Relaxed structures: Na5Sn2

In Na5Sn2, every Sn atom was replaced by Al, Ga or Ge. Each began in the structure of Na5Sn2, and the atoms and the lattice relaxed within its symmetry.

Na5Sn2 (R-3m), relaxed in r2SCAN (our DFT code):
{"group": "R-3m", "cell": {"a": 5.413, "c": 22.241}, "sites": [["Na", "3a", 0, 0, 0], ["Na", "6c", 0, 0, 0.1451], ["Na", "6c", 0, 0, 0.2874], ["Sn", "6c", 0, 0, 0.433]]}

Na5Sn2 (R-3m), relaxed in PBEsol (our DFT code):
{"group": "R-3m", "cell": {"a": 5.397, "c": 22.296}, "sites": [["Na", "3a", 0, 0, 0], ["Na", "6c", 0, 0, 0.1445], ["Na", "6c", 0, 0, 0.287], ["Sn", "6c", 0, 0, 0.4332]]}

Na5Sn2 (R-3m), relaxed in optB86b-vdW (VASP):
{"group": "R-3m", "cell": {"a": 5.395, "c": 22.337}, "sites": [["Na", "3a", 0, 0, 0], ["Na", "6c", 0, 0, 0.1444], ["Na", "6c", 0, 0, 0.2867], ["Sn", "6c", 0, 0, 0.4325]]}

Na5Sn2 (R-3m), relaxed in BEEF-vdW (VASP):
{"group": "R-3m", "cell": {"a": 5.486, "c": 22.791}, "sites": [["Na", "3a", 0, 0, 0], ["Na", "6c", 0, 0, 0.1444], ["Na", "6c", 0, 0, 0.286], ["Sn", "6c", 0, 0, 0.4327]]}

Na5Sn2 (R-3m), relaxed in HSE06 (our DFT code):
{"group": "R-3m", "cell": {"a": 5.437, "c": 22.364}, "sites": [["Na", "3a", 0, 0, 0], ["Na", "6c", 0, 0, 0.1448], ["Na", "6c", 0, 0, 0.2872], ["Sn", "6c", 0, 0, 0.4336]]}

Na5Sn2 (R-3m), relaxed in LDA (CP2K):
{"group": "R-3m", "cell": {"a": 5.316, "c": 21.918}, "sites": [["Na", "3a", 0, 0, 0], ["Na", "6c", 0, 0, 0.1442], ["Na", "6c", 0, 0, 0.2863], ["Sn", "6c", 0, 0, 0.4329]]}

Na5Al2 (R-3m), relaxed in PBEsol (our DFT code):
{"group": "R-3m", "cell": {"a": 5.402, "c": 21.933}, "sites": [["Al", "6c", 0, 0, 0.4405], ["Na", "3a", 0, 0, 0], ["Na", "6c", 0, 0, 0.1467], ["Na", "6c", 0, 0, 0.2903]]}

Na5Al2 (R-3m), relaxed in optB86b-vdW (VASP):
{"group": "R-3m", "cell": {"a": 5.395, "c": 21.912}, "sites": [["Al", "6c", 0, 0, 0.4401], ["Na", "3a", 0, 0, 0], ["Na", "6c", 0, 0, 0.1466], ["Na", "6c", 0, 0, 0.2902]]}

Na5Al2 (R-3m), relaxed in BEEF-vdW (VASP):
{"group": "R-3m", "cell": {"a": 5.448, "c": 22.094}, "sites": [["Al", "6c", 0, 0, 0.4406], ["Na", "3a", 0, 0, 0], ["Na", "6c", 0, 0, 0.1464], ["Na", "6c", 0, 0, 0.2907]]}

Na5Al2 (R-3m), relaxed in HSE06 (our DFT code):
{"group": "R-3m", "cell": {"a": 5.453, "c": 22.015}, "sites": [["Al", "6c", 0, 0, 0.4414], ["Na", "3a", 0, 0, 0], ["Na", "6c", 0, 0, 0.1474], ["Na", "6c", 0, 0, 0.291]]}

Na5Al2 (R-3m), relaxed in LDA (CP2K):
{"group": "R-3m", "cell": {"a": 5.325, "c": 21.6}, "sites": [["Al", "6c", 0, 0, 0.4401], ["Na", "3a", 0, 0, 0], ["Na", "6c", 0, 0, 0.1464], ["Na", "6c", 0, 0, 0.2903]]}

Na5Ga2 (R-3m), relaxed in PBEsol (our DFT code):
{"group": "R-3m", "cell": {"a": 5.346, "c": 21.584}, "sites": [["Ga", "6c", 0, 0, 0.4415], ["Na", "3a", 0, 0, 0], ["Na", "6c", 0, 0, 0.1458], ["Na", "6c", 0, 0, 0.2908]]}

Na5Ga2 (R-3m), relaxed in BEEF-vdW (VASP):
{"group": "R-3m", "cell": {"a": 5.453, "c": 22.169}, "sites": [["Ga", "6c", 0, 0, 0.4408], ["Na", "3a", 0, 0, 0], ["Na", "6c", 0, 0, 0.1456], ["Na", "6c", 0, 0, 0.2908]]}

Na5Ga2 (R-3m), relaxed in HSE06 (our DFT code):
{"group": "R-3m", "cell": {"a": 5.414, "c": 21.662}, "sites": [["Ga", "6c", 0, 0, 0.442], ["Na", "3a", 0, 0, 0], ["Na", "6c", 0, 0, 0.1466], ["Na", "6c", 0, 0, 0.2914]]}

Na5Ga2 (R-3m), relaxed in LDA (CP2K):
{"group": "R-3m", "cell": {"a": 5.212, "c": 21.006}, "sites": [["Ga", "6c", 0, 0, 0.4406], ["Na", "3a", 0, 0, 0], ["Na", "6c", 0, 0, 0.1461], ["Na", "6c", 0, 0, 0.2908]]}

Na5Ge2 (R-3m), relaxed in PBEsol (our DFT code):
{"group": "R-3m", "cell": {"a": 5.191, "c": 21.144}, "sites": [["Ge", "6c", 0, 0, 0.4383], ["Na", "3a", 0, 0, 0], ["Na", "6c", 0, 0, 0.1451], ["Na", "6c", 0, 0, 0.289]]}

Na5Ge2 (R-3m), relaxed in BEEF-vdW (VASP):
{"group": "R-3m", "cell": {"a": 5.275, "c": 21.602}, "sites": [["Ge", "6c", 0, 0, 0.4381], ["Na", "3a", 0, 0, 0], ["Na", "6c", 0, 0, 0.1442], ["Na", "6c", 0, 0, 0.2881]]}

Na5Ge2 (R-3m), relaxed in HSE06 (our DFT code):
{"group": "R-3m", "cell": {"a": 5.223, "c": 21.146}, "sites": [["Ge", "6c", 0, 0, 0.4386], ["Na", "3a", 0, 0, 0], ["Na", "6c", 0, 0, 0.1456], ["Na", "6c", 0, 0, 0.2894]]}

Na5Ge2 (R-3m), relaxed in LDA (CP2K):
{"group": "R-3m", "cell": {"a": 5.093, "c": 20.69}, "sites": [["Ge", "6c", 0, 0, 0.4375], ["Na", "3a", 0, 0, 0], ["Na", "6c", 0, 0, 0.1463], ["Na", "6c", 0, 0, 0.2891]]}

Na5Ga2 (R-3m), held on the lattice of Na5Sn2, relaxed in r2SCAN (our DFT code):
{"group": "R-3m", "cell": {"a": 5.413, "c": 22.243}, "sites": [["Ga", "6c", 0, 0, 0.4435], ["Na", "3a", 0, 0, 0], ["Na", "6c", 0, 0, 0.1456], ["Na", "6c", 0, 0, 0.2896]]}

Na5Ga2 (R-3m), held on the lattice of Na5Sn2, relaxed in PBEsol (our DFT code):
{"group": "R-3m", "cell": {"a": 5.397, "c": 22.296}, "sites": [["Ga", "6c", 0, 0, 0.4428], ["Na", "3a", 0, 0, 0], ["Na", "6c", 0, 0, 0.145], ["Na", "6c", 0, 0, 0.2892]]}

Na5Ga2 (R-3m), held on the lattice of Na5Sn2, relaxed in BEEF-vdW (VASP):
{"group": "R-3m", "cell": {"a": 5.485, "c": 22.792}, "sites": [["Ga", "6c", 0, 0, 0.4419], ["Na", "3a", 0, 0, 0], ["Na", "6c", 0, 0, 0.1447], ["Na", "6c", 0, 0, 0.2889]]}

Na5Ga2 (R-3m), held on the lattice of Na5Sn2, relaxed in HSE06 (our DFT code):
{"group": "R-3m", "cell": {"a": 5.437, "c": 22.365}, "sites": [["Ga", "6c", 0, 0, 0.443], ["Na", "3a", 0, 0, 0], ["Na", "6c", 0, 0, 0.1457], ["Na", "6c", 0, 0, 0.2897]]}

Na5Ga2 (R-3m), held on the lattice of Na5Sn2, relaxed in LDA (CP2K):
{"group": "R-3m", "cell": {"a": 5.316, "c": 21.922}, "sites": [["Ga", "6c", 0, 0, 0.4424], ["Na", "3a", 0, 0, 0], ["Na", "6c", 0, 0, 0.1442], ["Na", "6c", 0, 0, 0.2892]]}
